Relaxed structures: SrRuO3

Hydrostatic pressure was applied to SrRuO3. The atoms and the lattice relaxed at each pressure.

SrRuO3 (Pm-3m), at 2.5 GPa, spin-polarized, relaxed in PBEsol (VASP):
{"group": "Pm-3m", "cell": {"a": 3.894}, "sites": [["O", "3d", 0, 0, 0.5], ["Ru", "1a", 0, 0, 0], ["Sr", "1b", 0.5, 0.5, 0.5]]}

SrRuO3 (Pm-3m), at 5 GPa, spin-polarized, relaxed in PBEsol (VASP):
{"group": "Pm-3m", "cell": {"a": 3.878}, "sites": [["O", "3d", 0, 0, 0.5], ["Ru", "1a", 0, 0, 0], ["Sr", "1b", 0.5, 0.5, 0.5]]}

SrRuO3 (Pm-3m), at 10 GPa, spin-polarized, relaxed in PBEsol (VASP):
{"group": "Pm-3m", "cell": {"a": 3.85}, "sites": [["O", "3d", 0, 0, 0.5], ["Ru", "1a", 0, 0, 0], ["Sr", "1b", 0.5, 0.5, 0.5]]}
